HfFeCo4 (F-43m)

The starting structure is a calculated one from the Alexandria database (agm002272464).

PBEsol: plane-wave DFT (our DFT code), gave the structure
HSE06: hybrid DFT (our DFT code), at the PBEsol geometry
PET-OMat-S: machine-learned potential, relaxed for itself
r2SCAN: meta-GGA DFT (our DFT code), relaxed for itself

Computing times, on virtual CPUs of a shared AMD EPYC server
Method | k-points | One run
PBEsol (our DFT code) | 10×10×10 | 62 s on 1 CPU
r2SCAN (our DFT code) | 10×10×10 | 48 s on 1 CPU
SCAN+rVV10 (VASP) | 10×10×10 | not given
HSE06 (our DFT code) | 8×8×8 | 89 s on 12 CPUs
HISS (our DFT code) | 8×8×8 | 81 s on 12 CPUs
PET-OMat-S | n/a | 1 s on 1 CPU
PBEsol+DMFT (w2dynamics) | 16×16×16 | not given
One run is the wall time to compute the 6-atom cell from scratch, at fixed geometry with those k-points, plus any analysis of its bands, orbitals and charges, which differs between methods. DMFT's k-points and times are for primitive cells, which can have fewer atoms, and one run covers its bands and all the iterations of its loop.

HSE06 tends to make a metal's bands too wide and its moments too large, so a GGA is often nearer to measurement. The density of states is a broadened average over interpolated bands, and can be 20% or more from the value at the Fermi level itself. The spins were started parallel, and another order may lie lower.

The crystal is cubic (F-43m). Its primitive cell in extended XYZ format, in Å:
6
Lattice="0 3.3123 3.3123 3.3123 0 3.3123 3.3123 3.3123 0" pbc="T T T"
Fe 4.968 4.968 4.968
Co 4.137 2.488 4.137
Co 4.137 4.137 2.488
Co 2.488 2.488 2.488
Co 2.488 4.137 4.137
Hf 0 0 0

Property | PBEsol | HSE06 | PET-OMat-S | r2SCAN
Formation energy (eV/atom) | −0.198 | n/a | −0.187 | −0.191
Spin moment per atom (μB) | 1.25 | 1.49 | n/a | 1.46
Volume per atom (Å³) | 12.11 | n/a | 12.73 | 12.58
Bulk modulus (GPa) | n/a | n/a | 166 | n/a
Density of states at E_F (states/eV per atom) | 1.09 | 0.37 | n/a | 0.75

It has no band gap in PBEsol, and the states at the Fermi level are mainly Co d. It has none in HSE06 or HISS either. Dynamical mean-field theory (PBEsol+DMFT in w2dynamics; U = 7.3 eV and J = 0.88 eV on Co d; U = 6.6 eV and J = 0.82 eV on Fe d) describes the paramagnet at 600 K. Such results depend on U and J. The paramagnet is a bad metal, in which d electrons of Fe scatter too strongly to form quasiparticles, so it has no mass enhancement. It has unscreened d moments of up to 2.5 μB.

At 0 K, PET-OMat-S finds no imaginary vibration in a supercell of 48 atoms.